Relaxed structures: Cu2PS4

In Cu2PS4, every Cu atom was replaced by Zn or Ag. Each began in the structure of Cu2PS4, and the atoms and the lattice relaxed within its symmetry.

Cu2PS4 (I-42m), relaxed in r2SCAN+D3(BJ)-ATM (our DFT code):
{"group": "I-42m", "cell": {"a": 5.349, "c": 9.236}, "sites": [["Cu", "4d", 0, 0.5, 0.25], ["P", "2a", 0, 0, 0], ["S", "8i", 0.2313, 0.2313, 0.8829]]}

Cu2PS4 (I-42m), relaxed in WC (SIESTA):
{"group": "I-42m", "cell": {"a": 5.312, "c": 9.282}, "sites": [["Cu", "4d", 0, 0.5, 0.25], ["P", "2a", 0, 0, 0], ["S", "8i", 0.2395, 0.2395, 0.8859]]}

Zn2PS4 (I-42m), unstable to distortion according to a learned potential, relaxed in PBEsol (our DFT code):
{"group": "I-42m", "cell": {"a": 5.327, "c": 9.731}, "sites": [["P", "2a", 0, 0, 0], ["S", "8i", 0.2445, 0.2445, 0.3897], ["Zn", "4d", 0, 0.5, 0.25]]}

Zn2PS4 (I-42m), unstable to distortion according to a learned potential, relaxed in r2SCAN+D3(BJ)-ATM (our DFT code):
{"group": "I-42m", "cell": {"a": 5.372, "c": 9.763}, "sites": [["P", "2a", 0, 0, 0], ["S", "8i", 0.2486, 0.2486, 0.3881], ["Zn", "4d", 0, 0.5, 0.25]]}

Zn2PS4 (I-42m), unstable to distortion according to a learned potential, relaxed in WC (SIESTA):
{"group": "I-42m", "cell": {"a": 5.301, "c": 9.854}, "sites": [["P", "2a", 0, 0, 0], ["S", "8i", 0.2369, 0.2369, 0.392], ["Zn", "4d", 0, 0.5, 0.25]]}

Ag2PS4 (I-42m), relaxed in PBEsol (our DFT code):
{"group": "I-42m", "cell": {"a": 6.224, "c": 8.279}, "sites": [["Ag", "4d", 0, 0.5, 0.25], ["P", "2a", 0, 0, 0], ["S", "8i", 0.2012, 0.2012, 0.8756]]}

Ag2PS4 (I-42m), relaxed in r2SCAN+D3(BJ)-ATM (our DFT code):
{"group": "I-42m", "cell": {"a": 6.496, "c": 7.591}, "sites": [["Ag", "4d", 0, 0.5, 0.25], ["P", "2a", 0, 0, 0], ["S", "8i", 0.1917, 0.1917, 0.8639]]}

Ag2PS4 (I-42m), relaxed in WC (SIESTA):
{"group": "I-42m", "cell": {"a": 6.269, "c": 8.239}, "sites": [["Ag", "4d", 0, 0.5, 0.25], ["P", "2a", 0, 0, 0], ["S", "8i", 0.2043, 0.2043, 0.8785]]}

Zn2PS4 (I-42m), held on the lattice of Cu2PS4, relaxed in r2SCAN (our DFT code):
{"group": "I-42m", "cell": {"a": 5.478, "c": 9.045}, "sites": [["P", "2a", 0, 0, 0], ["S", "8i", 0.2487, 0.2487, 0.3909], ["Zn", "4d", 0, 0.5, 0.25]]}

Zn2PS4 (I-42m), held on the lattice of Cu2PS4, relaxed in PBEsol (our DFT code):
{"group": "I-42m", "cell": {"a": 5.311, "c": 9.227}, "sites": [["P", "2a", 0, 0, 0], ["S", "8i", 0.2402, 0.2402, 0.3934], ["Zn", "4d", 0, 0.5, 0.25]]}

Zn2PS4 (I-42m), held on the lattice of Cu2PS4, relaxed in r2SCAN+D3(BJ)-ATM (our DFT code):
{"group": "I-42m", "cell": {"a": 5.349, "c": 9.236}, "sites": [["P", "2a", 0, 0, 0], ["S", "8i", 0.2441, 0.2441, 0.3919], ["Zn", "4d", 0, 0.5, 0.25]]}

Zn2PS4 (I-42m), held on the lattice of Cu2PS4, relaxed in WC (SIESTA):
{"group": "I-42m", "cell": {"a": 5.312, "c": 9.283}, "sites": [["P", "2a", 0, 0, 0], ["S", "8i", 0.2342, 0.2342, 0.3956], ["Zn", "4d", 0, 0.5, 0.25]]}
